Computed properties of MgPb2Sn2Te5 (R3m)

MgPb2Sn2Te5 was modelled from MgPb2Sn2S5 (R3m; itself made from PbS by substitution) by replacing S by Te.

How was it computed?
VASP relaxed the cell in r2SCAN, with PBE PAW potentials (Mg, Sn_d, Te, Pb_d), a 450 eV cutoff, Gaussian smearing of 0.1 eV. That geometry also served for the hybrid HSE06 (VASP). A copy was also relaxed with PBEsol (VASP).

Computing times, on virtual CPUs of a shared Intel Xeon server
Method | k-points | One run
r2SCAN (VASP) | 6×6×6 | 4 min on 2 CPUs
PBEsol (VASP) | 6×6×6 | 4.2 min on 1 CPU
mBEEF (VASP) | 6×6×6 | 6 min on 2 CPUs
revTPSS (VASP) | 6×6×6 | 11 min on 1 CPU
HSE06 (VASP) | 3×3×3 | 5 min on 16 CPUs
One run is the wall time to compute the 10-atom cell from scratch, at fixed geometry with those k-points, plus any analysis of its bands, orbitals and charges, which differs between methods.

Spin-orbit coupling is left out of the properties listed below, though the crystal holds Pb and Te.

Where are the atoms?
{"space_group": "R3m (No. 160, hexagonal axes)", "abc_angstrom": [4.494, 4.494, 55.254], "angles": [90, 90, 120], "sites": [["Mg", "3a", 0, 0, 0.1998], ["Te", "3a", 0, 0, 0.2992], ["Te", "3a", 0, 0, 0.8944], ["Te", "3a", 0, 0, 0.5034], ["Te", "3a", 0, 0, 0.1029], ["Te", "3a", 0, 0, 0.6989], ["Sn", "3a", 0, 0, 0.9994], ["Sn", "3a", 0, 0, 0.803], ["Pb", "3a", 0, 0, 0.5977], ["Pb", "3a", 0, 0, 0.4014]]}

What is known of its stability?
At 0 K, the machine-learned potential PET-OMAD-S finds no imaginary vibration in a supercell of 40 atoms.

What does the calculation predict?
Property | Method and value
Band gap (eV) | r2SCAN gives 0.52, HSE06 gives 0.70, PBEsol gives 0.28
Formation energy (eV/atom) | r2SCAN gives −0.489, PBEsol gives −0.418
Volume per atom (Å³) | r2SCAN gives 32.21, PBEsol gives 31.03
Harmonic-mean electron mass (m_e) | r2SCAN gives 0.151

In r2SCAN the conduction edge is mainly Sn p and Pb p.